Relaxed structures: SnGe4SeTe4

One point defect at a time was put into SnGe4SeTe4: Se-on-Ge antisite (site 3 of 4); Te-on-Ge antisite (site 3 of 4); Sn interstitial. The perfect cell has 30 atoms. Its lattice was held, and the atoms relaxed.

SnGe4SeTe4 (Cm), relaxed in LDA (CP2K):
{"group": "Cm", "cell": {"a": 7.184, "b": 4.145, "c": 17.695, "beta": 97.81}, "sites": [["Ge", "2a", 0.1979, 0, 0.5935], ["Ge", "2a", 0.2981, 0.5, 0.3932], ["Ge", "2a", 0.398, 0, 0.1937], ["Ge", "2a", 0.4974, 0.5, 0.9941], ["Se", "2a", 0.3996, 0.5, 0.6981], ["Sn", "2a", 0.0944, 0.5, 0.7817], ["Te", "2a", 0.0026, 0.5, 0.5086], ["Te", "2a", 0.1029, 0, 0.3084], ["Te", "2a", 0.203, 0.5, 0.1088], ["Te", "2a", 0.3027, 0, 0.9095]]}

A neutral Se-on-Ge antisite (site 3 of 4) in SnGe4SeTe4 (Cm), 30-atom cell, relaxed in r2SCAN+rVV10 (our DFT code):
30
Lattice="6.2688 3.6193 -0.0025 6.2679 -3.6177 -0.0012 -2.0842 -1.2033 -18.0882" pbc="T T T"
Ge 2.102 -1.262 -18.043
Ge 6.226 -1.166 -18.044
Ge 4.181 2.414 -17.882
Te 4.124 -0.055 -16.525
Te 8.282 -0.019 -16.526
Te -0.106 -0.061 -16.416
Sn 4.173 -2.437 -14.176
Sn 2.046 1.181 -14.157
Sn 6.244 1.214 -14.177
Se 6.225 -1.262 -12.715
Se 2.019 -1.215 -12.714
Se 4.127 2.383 -12.72
Ge 0.04 0.023 -10.719
Ge 4.204 0.016 -10.695
Ge 8.384 0.015 -10.696
Te 2.109 1.217 -9.251
Te 4.188 -2.416 -9.228
Te 6.269 1.217 -9.229
Ge 2.147 -1.168 -7.082
Ge 6.33 -1.174 -7.084
Ge 4.289 2.476 -7.061
Te 0.07 0.041 -5.585
Te 4.265 -0.01 -5.631
Te 8.392 0.081 -5.632
Ge 4.124 -2.324 -3.442
Ge 6.317 1.116 -3.443
Se 2.381 1.375 -3.367
Te 4.237 2.446 -2.01
Te 6.049 -1.162 -1.845
Te 8.286 2.202 -1.846

A neutral Se-on-Ge antisite (site 3 of 4) in SnGe4SeTe4 (Cm), 30-atom cell, relaxed in rVV10 (our DFT code):
30
Lattice="6.4146 3.7035 -0.0014 6.4146 -3.7035 -0.0007 -2.1351 -1.2327 -18.5422" pbc="T T T"
Ge 2.16 -1.288 -18.466
Ge 6.379 -1.189 -18.467
Ge 4.297 2.481 -18.332
Te 4.233 -0.043 -16.937
Te 8.494 -0.016 -16.937
Te -0.084 -0.048 -16.848
Sn 4.283 -2.48 -14.501
Sn 2.11 1.218 -14.485
Sn 6.408 1.246 -14.502
Se 6.388 -1.272 -13.014
Se 2.092 -1.238 -13.014
Se 4.238 2.447 -13.025
Ge 0.034 0.02 -10.978
Ge 4.296 0.01 -10.963
Ge 8.571 0.012 -10.964
Te 4.284 -2.476 -9.465
Te 2.156 1.245 -9.483
Te 6.412 1.245 -9.466
Ge 2.175 -1.208 -7.256
Ge 6.456 -1.216 -7.256
Ge 4.373 2.525 -7.225
Te 4.336 -0.013 -5.778
Te 8.571 0.059 -5.778
Te 0.065 0.037 -5.718
Ge 4.216 -2.389 -3.56
Ge 6.454 1.142 -3.561
Se 2.378 1.373 -3.446
Te 4.304 2.485 -2.107
Te 2.065 -1.443 -1.931
Te 6.198 -1.194 -1.932

A neutral Se-on-Ge antisite (site 3 of 4) in SnGe4SeTe4 (Cm), 30-atom cell, relaxed in LDA (CP2K):
30
Lattice="6.2216 3.592 0.0019 6.2198 -3.589 0.001 -2.0779 -1.1997 -17.5314" pbc="T T T"
Ge 2.085 -1.251 -17.505
Ge 6.179 -1.158 -17.504
Ge 4.151 2.397 -17.377
Te 4.081 -0.046 -15.958
Te 8.221 -0.032 -15.957
Te -0.089 -0.051 -15.869
Sn 4.145 -2.41 -13.739
Sn 2.032 1.173 -13.717
Sn 6.205 1.206 -13.738
Se 2.003 -1.216 -12.235
Se 6.168 -1.246 -12.234
Se 4.087 2.36 -12.245
Ge 0.051 0.03 -10.438
Ge 4.173 0.016 -10.416
Ge 8.32 0.017 -10.415
Te 4.146 -2.405 -8.908
Te 2.089 1.206 -8.933
Te 6.21 1.204 -8.907
Ge 2.13 -1.171 -6.915
Ge 6.271 -1.159 -6.914
Ge 4.246 2.451 -6.879
Te 0.056 0.032 -5.357
Te 4.219 -0.02 -5.427
Te 8.312 0.074 -5.426
Ge 4.127 -2.334 -3.415
Ge 6.262 1.152 -3.414
Se 2.245 1.296 -3.355
Te 4.148 2.395 -1.918
Te 2.018 -1.356 -1.785
Te 6.055 -1.163 -1.784

A neutral Te-on-Ge antisite (site 3 of 4) in SnGe4SeTe4 (Cm), 30-atom cell, relaxed in r2SCAN+rVV10 (our DFT code):
30
Lattice="6.2688 3.6193 -0.0025 6.2679 -3.6177 -0.0012 -2.0842 -1.2033 -18.0882" pbc="T T T"
Ge 2.029 -1.201 -17.988
Ge 6.17 -1.157 -17.933
Ge 10.399 -1.146 -17.844
Te 4.078 0.023 -16.468
Te 8.245 0.035 -16.477
Te 6.116 -3.595 -16.333
Sn 4.159 -2.411 -14.146
Sn 8.295 -2.416 -14.116
Sn 6.237 1.23 -14.134
Se 2.009 -1.185 -12.66
Se 6.207 -1.226 -12.663
Se 10.398 -1.21 -12.68
Ge 0.072 -0.012 -10.725
Ge 4.248 -0.017 -10.709
Ge 8.419 0.005 -10.704
Te 4.216 -2.435 -9.225
Te 2.147 1.198 -9.249
Te 6.306 1.193 -9.232
Ge 6.383 -1.225 -7.179
Ge 2.195 -1.186 -7.148
Ge 4.26 2.409 -7.113
Te 4.325 -0.067 -5.722
Te 8.417 0.035 -5.667
Te 0.086 -0.008 -5.634
Te 8.429 -2.367 -3.533
Ge 4.112 -2.317 -3.402
Ge 6.236 1.168 -3.411
Te 10.468 -1.127 -1.962
Te 1.997 -1.37 -1.824
Te 5.959 -1.067 -1.733

A neutral Te-on-Ge antisite (site 3 of 4) in SnGe4SeTe4 (Cm), 30-atom cell, relaxed in rVV10 (our DFT code):
30
Lattice="6.4146 3.7035 -0.0014 6.4146 -3.7035 -0.0007 -2.1351 -1.2327 -18.5422" pbc="T T T"
Ge 2.083 -1.199 -18.419
Ge 4.175 -4.829 -18.278
Ge 6.273 -1.195 -18.287
Te 4.156 0.087 -16.851
Te 8.41 0.062 -16.855
Te 6.235 -3.601 -16.776
Sn 4.253 -2.448 -14.477
Sn 8.509 -2.458 -14.441
Sn 6.393 1.28 -14.441
Se 6.365 -1.195 -12.988
Se 10.648 -1.216 -12.987
Se 2.082 -1.192 -12.947
Ge 0.083 -0.056 -10.984
Ge 4.36 -0.056 -10.99
Ge 8.629 -0.021 -10.97
Te 4.335 -2.507 -9.472
Te 2.22 1.197 -9.485
Te 6.478 1.201 -9.485
Ge 6.538 -1.317 -7.374
Ge 2.261 -1.279 -7.299
Ge 4.349 2.387 -7.301
Te 4.463 -0.112 -5.902
Te 0.099 -0.05 -5.792
Te 8.637 -0.063 -5.791
Te 2.177 1.21 -3.624
Ge 4.233 -2.369 -3.511
Ge 6.315 1.205 -3.52
Te 2.03 -1.288 -2.013
Te 10.685 -1.132 -2.035
Te 6.067 -1.044 -1.759

A neutral Sn interstitial in SnGe4SeTe4 (Cm), 30-atom cell, relaxed in r2SCAN+rVV10 (our DFT code):
31
Lattice="6.2688 3.6193 -0.0025 6.2679 -3.6177 -0.0012 -2.0842 -1.2033 -18.0882" pbc="T T T"
Te 0.039 -0.01 -16.945
Te 8.424 -0.123 -16.839
Te 4.33 0.04 -16.827
Sn 2.789 -1.61 -14.947
Sn 5.164 -2.982 -14.014
Sn 8.192 -2.474 -13.741
Sn 6.222 1.35 -13.722
Se 10.284 -1.227 -12.258
Se 6.196 -1.068 -12.227
Se 1.879 -1.1 -12.02
Ge 0.052 -0.028 -10.459
Ge 4.212 -0.021 -10.449
Ge 8.38 0.001 -10.446
Te 8.328 -2.386 -8.961
Te 4.097 -2.365 -8.914
Te 6.237 1.219 -8.944
Ge 2.19 -1.246 -7.067
Ge 6.345 -1.245 -7.039
Ge 4.245 2.385 -7.029
Te 6.261 -3.619 -5.54
Te 4.2 0.007 -5.548
Te 8.367 0.004 -5.547
Ge 4.267 -2.487 -3.664
Ge 2.197 1.15 -3.658
Ge 6.366 1.186 -3.657
Te 2.142 -1.21 -2.158
Te 6.32 -1.225 -2.169
Te 4.213 2.378 -2.169
Ge 4.291 -0.058 -0.271
Ge 8.37 -0.079 -0.272
Ge 0.097 0.025 -0.299

A neutral Sn interstitial in SnGe4SeTe4 (Cm), 30-atom cell, relaxed in rVV10 (our DFT code):
31
Lattice="6.4146 3.7035 -0.0014 6.4146 -3.7035 -0.0007 -2.1351 -1.2327 -18.5422" pbc="T T T"
Te 0.068 -0.037 -17.336
Te 8.653 -0.191 -17.182
Te 4.501 0.033 -17.156
Sn 2.805 -1.63 -15.293
Sn 5.255 -3.026 -14.396
Sn 8.371 -2.455 -14.137
Sn 6.293 1.366 -14.117
Se 10.489 -1.247 -12.625
Se 6.326 -1.058 -12.594
Se 1.916 -1.11 -12.393
Ge 0.037 -0.017 -10.756
Ge 4.262 -0.012 -10.75
Ge 8.542 0.035 -10.744
Te 4.179 -2.411 -9.189
Te 8.499 -2.424 -9.23
Te 6.357 1.265 -9.218
Ge 2.237 -1.278 -7.254
Ge 6.484 -1.275 -7.213
Ge 4.336 2.44 -7.199
Te 6.408 -3.702 -5.692
Te 4.292 0.007 -5.702
Te 8.557 0.003 -5.701
Ge 4.394 -2.563 -3.722
Ge 2.263 1.164 -3.715
Ge 6.534 1.19 -3.71
Te 2.215 -1.253 -2.19
Te 6.48 -1.268 -2.197
Te 4.329 2.416 -2.199
Ge 4.441 -0.098 -0.189
Ge 8.62 -0.091 -0.21
Ge 0.129 -0.029 -0.239
